Computed properties of Be2Zn2STe3 (P-4m2)

The starting structure is that of ZnTe (F-43m), with 1/4 of the Te replaced by S and 1/2 of the Zn replaced by Be in one ordered arrangement.

How was it computed?
We optimised the atoms and lattice with plane-wave r2SCAN in our DFT code, keeping the symmetry. We then ran the hybrid HSE06 (VASP) on the result. For comparison we relaxed it with PBEsol (VASP).

Computing times, on virtual CPUs of a shared AMD EPYC server
Method | k-points | One run
r2SCAN (our DFT code) | 6×6×2 | 38 s on 1 CPU
PBEsol (VASP) | 6×6×2 | not given
MS0 (VASP) | 6×6×2 | not given
SCAN (VASP) | 6×6×2 | not given
HSE06 (VASP) | 4×4×1 | not given
DD-RSH-CAM (VASP) | 4×4×1 | not given
One run is the wall time to compute the 8-atom cell from scratch, at fixed geometry with those k-points, plus any analysis of its bands, orbitals and charges, which differs between methods. One run of DD-RSH-CAM (VASP) leaves out the run for its permittivity.

Spin-orbit coupling is left out of the properties listed below, though the crystal holds Te. The formation energy's elemental references include the S8 molecule.

What does the calculation predict?
Band gap (eV): r2SCAN gives 1.81, HSE06 gives 2.21, PBEsol gives 1.22
Formation energy (eV/atom): r2SCAN gives −0.578, PBEsol gives −0.439
Volume per atom (Å³): r2SCAN gives 23.22, PBEsol gives 22.69
Mean static permittivity: r2SCAN gives 11.0
Bulk modulus (GPa): PBEsol gives 61
Harmonic-mean electron mass (m_e): r2SCAN gives 0.241, PBEsol gives 0.200

In r2SCAN the gap is direct; the valence edge is mainly Te p.

What is known of its stability?
At 0 K, r2SCAN finds no imaginary vibration at the zone centre.

Where are the atoms?
data_Be2Zn2STe3
_symmetry_space_group_name_H-M 'P-4m2'
_symmetry_Int_Tables_number 115
_cell_length_a 4.027
_cell_length_b 4.027
_cell_length_c 11.451
_cell_angle_alpha 90
_cell_angle_beta 90
_cell_angle_gamma 90
loop_
_atom_site_label
_atom_site_fract_x
_atom_site_fract_y
_atom_site_fract_z
Be1 0.5 0 0.4072
S1 0.5 0.5 0.5
Zn1 0 0.5 0.1427
Te1 0.5 0.5 0
Te2 0 0 0.2858

Be has 2 S at 2.28 and 2 Te at 2.45 Å; Zn has 4 Te at 2.59 to 2.60 Å.